Monoclinic Ag2InSn from first principles

The starting structure is that of Ag3Sn (Pmmn), with 1/3 of the Ag replaced by In in one ordered arrangement.

VASP relaxed the cell in PBEsol, with PBE PAW potentials (Ag, In_d, Sn_d), a 450 eV cutoff, Gaussian smearing of 0.1 eV. A copy was also relaxed with the machine-learned potential PET-OMat-S.

Computing times, on virtual CPUs of a shared server
Method | k-points | One run
PBEsol (VASP) | 6×8×7 | 8.2 min on 1 CPU
r2SCAN (VASP) | 6×8×7 | 2.8 min on 6 CPUs
PET-OMat-S | n/a | under 1 s on 1 CPU
One run is the wall time to compute the 8-atom cell from scratch, at fixed geometry with those k-points, plus any analysis of its bands, orbitals and charges, which differs between methods.

The density of states is a broadened average over interpolated bands, and can be 20% or more from the value at the Fermi level itself.

{"space_group": "P21/m (No. 11)", "abc_angstrom": [5.734, 4.804, 6.084], "angles": [90, 93.69, 90], "sites": [["Ag", "2e", 0.2762, 0.25, 0.2646], ["Ag", "2e", 0.0307, 0.75, 0.1302], ["In", "2e", 0.5348, 0.75, 0.1767], ["Sn", "2e", 0.8021, 0.25, 0.3918]]}

Formation energy (eV/atom): PBEsol gives 0.010, PET-OMat-S gives 0.008
Volume per atom (Å³): PBEsol gives 20.91, PET-OMat-S gives 22.10
Bulk modulus (GPa): PET-OMat-S gives 55
Density of states at E_F (states/eV per atom): PBEsol gives 0.33

It has no band gap in PBEsol.

At 0 K, PET-OMat-S finds no imaginary vibration in a supercell of 64 atoms.